Relaxed structures: NiAl6

One point defect at a time was put into NiAl6: Al vacancy; Ni-on-Al antisite. The perfect cell has 63 atoms. Its lattice was held, and the atoms relaxed.

A neutral Al vacancy in NiAl6 (R-3), 63-atom cell, relaxed in r2SCAN:
62
Lattice="-3.6462 6.3154 -6.7145 -7.2924 0 6.7145 3.6462 6.3154 6.7145" pbc="T T T"
Ni -3.545 6.395 -3.356
Al -4.157 4.837 -1.208
Al -2.097 6.668 -1.152
Al -1.567 3.849 -1.099
Al -6.804 5.701 -1.107
Al -4.72 7.489 -1.148
Al -2.576 9.358 -1.081
Ni -3.737 10.491 1.026
Al -2.091 2.441 1.098
Al -4.714 3.265 1.066
Ni -7.304 4.216 1.139
Ni 0.002 4.239 1.131
Al -2.583 5.13 1.129
Al -9.861 5.16 1.149
Al -5.202 5.956 1.142
Al -7.753 6.915 1.062
Al -0.476 6.896 1.089
Al -3.197 7.806 1.143
Al -5.75 8.786 1.09
Al -1.145 9.566 1.147
Al 0.467 1.491 1.154
Al -1.585 12.16 1.338
Al -7.781 2.696 3.334
Al -0.458 2.697 3.327
Al -5.745 4.55 3.321
Al 1.554 4.575 3.34
Al -8.361 5.384 3.32
Al -1.083 5.373 3.324
Ni -3.665 6.278 3.326
Al -4.047 9.057 3.304
Al -4.592 11.658 3.294
Al -2.546 0.896 3.414
Al -5.194 1.739 3.373
Al -3.176 3.593 3.384
Al -6.191 7.28 3.374
Al 1.073 7.274 3.403
Al -8.811 8.091 3.39
Al -1.554 8.056 3.385
Al -6.801 9.972 3.404
Al 0.403 9.985 3.356
Al -5.744 0.334 5.548
Ni -3.632 2.138 5.604
Al -6.225 3.039 5.628
Al -1.556 3.866 5.616
Al -4.121 4.8 5.561
Al -6.82 5.727 5.62
Al 0.482 5.713 5.643
Al -2.102 6.657 5.571
Al -4.722 7.49 5.556
Al 2.563 7.451 5.61
Ni -7.323 8.433 5.628
Ni -0.022 8.425 5.568
Al -2.553 9.371 5.582
Al -5.175 10.18 5.622
Al -7.77 11.103 5.614
Al -4.731 3.278 7.808
Al -0.454 6.905 7.801
Al -3.184 7.859 7.846
Al -5.766 8.78 7.802
Al -2.568 5.175 7.88
Al -5.188 5.979 7.866
Ni -3.627 6.318 10.081

A neutral Al vacancy in NiAl6 (R-3), 63-atom cell, relaxed in PBEsol:
62
Lattice="-3.6536 6.3283 -6.7286 -7.3073 0 6.7286 3.6536 6.3283 6.7286" pbc="T T T"
Ni -3.547 6.411 -3.363
Al -4.173 4.857 -1.227
Al -2.103 6.683 -1.159
Al -1.58 3.849 -1.109
Al -6.819 5.712 -1.11
Al -4.733 7.51 -1.145
Al -2.58 9.377 -1.081
Ni -3.745 10.511 1.028
Al -2.091 2.448 1.099
Al -4.724 3.272 1.059
Ni -7.319 4.228 1.143
Ni 0.005 4.252 1.136
Al -2.586 5.138 1.128
Al -9.874 5.175 1.146
Al -5.214 5.963 1.146
Al -7.765 6.933 1.056
Al -0.473 6.903 1.089
Al -3.21 7.811 1.149
Al -5.764 8.815 1.096
Al 0.46 1.488 1.158
Al -1.159 9.57 1.15
Al -1.598 12.149 1.394
Al -7.795 2.699 3.34
Al -0.453 2.703 3.332
Al -5.759 4.563 3.326
Al 1.557 4.591 3.347
Al -8.38 5.392 3.321
Al -1.089 5.379 3.328
Ni -3.675 6.287 3.333
Al -4.039 9.08 3.305
Al -4.568 11.676 3.289
Al -2.548 0.908 3.431
Al -5.208 1.736 3.376
Al -3.188 3.603 3.392
Al -6.198 7.302 3.381
Al 1.077 7.296 3.415
Al -8.823 8.107 3.399
Al -1.554 8.065 3.394
Al -6.814 10.005 3.416
Al 0.38 10.019 3.354
Al -5.757 0.333 5.548
Ni -3.638 2.152 5.618
Al -6.239 3.046 5.643
Al -1.56 3.875 5.631
Al -4.128 4.809 5.574
Al -6.838 5.737 5.632
Al -2.107 6.673 5.581
Al -4.733 7.503 5.564
Al 2.565 7.46 5.625
Ni -7.343 8.448 5.643
Ni -0.018 8.426 5.583
Al -2.548 9.396 5.583
Al -5.183 10.196 5.634
Al -7.785 11.123 5.634
Al 0.485 5.722 5.662
Al -4.747 3.284 7.824
Al -0.448 6.925 7.811
Al -5.783 8.803 7.817
Al -2.569 5.197 7.907
Al -5.197 5.99 7.885
Al -3.196 7.885 7.859
Ni -3.639 6.332 10.1

A neutral Ni-on-Al antisite in NiAl6 (R-3), 63-atom cell, relaxed in r2SCAN:
63
Lattice="-3.6462 6.3154 -6.7145 -7.2924 0 6.7145 3.6462 6.3154 6.7145" pbc="T T T"
Ni -3.576 6.37 -3.354
Al -4.176 4.844 -1.235
Al -2.11 6.657 -1.158
Al -1.585 3.838 -1.112
Al -6.806 5.699 -1.128
Al -4.722 7.511 -1.128
Al -2.575 9.349 -1.066
Al -4.702 3.271 1.05
Al 0.469 1.49 1.146
Al -2.085 2.424 1.097
Ni -7.271 4.221 1.092
Ni -0.001 4.184 1.13
Al -2.566 5.126 1.133
Al -9.845 5.164 1.135
Al -5.2 5.947 1.122
Al -7.753 6.917 1.058
Al -0.496 6.932 1.084
Al -5.739 8.791 1.105
Ni -3.71 10.524 1.054
Al -3.195 7.782 1.155
Al -1.203 9.607 1.199
Al -1.574 12.19 1.302
Al -7.766 2.694 3.328
Al -0.461 2.695 3.33
Al -5.731 4.551 3.315
Al 1.557 4.578 3.347
Al -8.355 5.376 3.314
Al -1.079 5.383 3.319
Al -4.045 9.08 3.304
Al -4.588 11.657 3.283
Al -2.518 0.853 3.404
Al -5.176 1.727 3.361
Al -3.165 3.586 3.39
Ni -3.635 6.351 3.367
Al -6.197 7.267 3.373
Al 1.056 7.293 3.399
Al -8.818 8.084 3.387
Al -1.551 8.107 3.408
Al -6.797 9.967 3.407
Al 0.388 10.013 3.353
Ni -2.119 10.813 3.447
Al -5.741 0.309 5.52
Ni -3.621 2.068 5.589
Al -6.207 3.027 5.615
Al -1.551 3.878 5.627
Al -4.116 4.812 5.562
Al -6.834 5.716 5.626
Al 0.481 5.72 5.647
Al -2.098 6.682 5.563
Al 2.576 7.449 5.581
Al -4.726 7.503 5.557
Ni -7.305 8.42 5.585
Ni 0.024 8.399 5.61
Al -2.563 9.384 5.59
Al -5.195 10.172 5.63
Al -7.777 11.085 5.634
Al -4.724 3.279 7.807
Al -0.47 6.919 7.789
Al -3.195 7.859 7.847
Al -5.802 8.794 7.811
Al -2.577 5.178 7.879
Al -5.216 5.983 7.865
Ni -3.654 6.32 10.051

A neutral Ni-on-Al antisite in NiAl6 (R-3), 63-atom cell, relaxed in PBEsol:
63
Lattice="-3.6536 6.3283 -6.7286 -7.3073 0 6.7286 3.6536 6.3283 6.7286" pbc="T T T"
Ni -3.58 6.387 -3.362
Al -4.187 4.862 -1.249
Al -2.116 6.672 -1.165
Al -1.595 3.84 -1.119
Al -6.823 5.712 -1.13
Al -4.735 7.53 -1.127
Al -2.578 9.367 -1.064
Al -4.71 3.277 1.045
Al 0.466 1.492 1.149
Al -2.086 2.432 1.097
Ni -7.283 4.232 1.091
Ni 0.004 4.19 1.133
Al -2.567 5.134 1.135
Al -9.859 5.179 1.135
Al -5.211 5.953 1.125
Al -7.765 6.933 1.055
Al -0.495 6.947 1.083
Al -5.751 8.817 1.11
Ni -3.72 10.551 1.058
Al -3.206 7.788 1.163
Al -1.225 9.622 1.211
Al -1.577 12.206 1.323
Al -7.778 2.697 3.331
Al -0.456 2.7 3.336
Al -5.741 4.562 3.32
Al -8.37 5.384 3.316
Al -1.084 5.391 3.322
Al -4.043 9.101 3.307
Al -4.585 11.678 3.284
Al -2.516 0.855 3.418
Al -5.185 1.726 3.367
Al -3.173 3.591 3.401
Al 1.56 4.592 3.354
Ni -3.644 6.366 3.379
Al -6.205 7.285 3.381
Al 1.059 7.314 3.408
Al -8.832 8.098 3.396
Al -1.55 8.12 3.423
Al -6.813 9.994 3.418
Al 0.378 10.043 3.354
Ni -2.126 10.84 3.46
Al -5.756 0.309 5.522
Ni -3.628 2.073 5.604
Al -6.219 3.034 5.628
Al -1.553 3.886 5.642
Al -4.121 4.821 5.572
Al -6.853 5.725 5.64
Al -2.104 6.699 5.574
Al -4.739 7.516 5.566
Al 2.58 7.459 5.591
Ni -7.319 8.433 5.59
Ni 0.031 8.401 5.627
Al -2.565 9.408 5.6
Al -5.205 10.188 5.642
Al 0.481 5.731 5.663
Al -7.793 11.102 5.652
Al -4.738 3.284 7.822
Al -0.465 6.935 7.802
Al -5.823 8.816 7.824
Al -2.581 5.196 7.903
Al -5.228 5.992 7.883
Al -3.209 7.88 7.862
Ni -3.67 6.336 10.067
